Ga4GeSb2Te (I-42m)

The starting structure is a calculated one, made by putting other elements into a structure from the Materials Project or the Crystallography Open Database and relaxing it with the learned potential PET-OMat.

How was it computed?
The geometry is from HSE06 (our DFT code, 420 eV cutoff) under symmetry constraints. Values from r2SCAN (our DFT code), the hybrid HISS+SOC (our DFT code) and the machine-learned potential MACE-MPA-0 follow a separate relaxation.

Computing times, on virtual CPUs of a shared AMD EPYC server
Method | k-points | One run
HSE06 (our DFT code) | 4×4×4 | 94 s on 2 CPUs
r2SCAN (our DFT code) | 5×5×5 | 56 s on 1 CPU
r2SCAN+D3(BJ) (our DFT code) | 5×5×5 | 39 s on 1 CPU
MS0 (VASP) | 5×5×5 | not given
HISS+SOC (our DFT code) | 3×3×3 | 3.6 min on 8 CPUs
MACE-MPA-0 | n/a | under 1 s on 1 CPU
One run is the wall time to compute the 8-atom cell from scratch, at fixed geometry with those k-points, plus any analysis of its bands, orbitals and charges, which differs between methods. Semilocal runs correct the energies, forces and stresses of HSE06 (our DFT code) and HISS+SOC (our DFT code) for a coarse k-mesh, and a single run's time leaves them out.

HISS is a doubly range-separated hybrid on PBE, with exact exchange only at middle range.

Where are the atoms?
The crystal is tetragonal (I-42m). Its primitive cell in fractional coordinates:
a, b, c = 7.429, 7.429, 7.429 Å; α, β, γ = 131.83°, 131.83°, 70.5°
Ga 0.8941 0.351 0
Ga 0.649 0.649 0.5431
Ga 0.351 0.8941 0
Ga 0.1059 0.1059 0.4569
Ge 0 0 0
Sb 0.25 0.75 0.5
Sb 0.75 0.25 0.5
Te 0.5 0.5 0

Ga has 1 Ge at 2.46, 2 Sb at 2.65 and 1 Te at 2.76 Å.

What does the calculation predict?
Property | HSE06 | r2SCAN | HISS+SOC | MACE-MPA-0
Band gap (eV) | 0.78 | 0.49 | 0.91 | n/a
Formation energy (eV/atom) | −0.247 | −0.233 | n/a | −0.165
Volume per atom (Å³) | 27.88 | 27.70 | 27.28 | 28.61
Bulk modulus (GPa) | n/a | n/a | 58 | 48
Harmonic-mean electron mass (m_e) | n/a | 0.032 | n/a | n/a
Harmonic-mean hole mass (m_e) | n/a | 0.07 | n/a | n/a

In HSE06 the gap is direct. WC in the program Quantum ESPRESSO disagrees on the band gap, giving 0.00 eV. PBEsol in our DFT code disagrees on the band gap, giving 0.07 eV.

What is known of its stability?
At 0 K, HSE06 finds no imaginary vibration at the zone centre.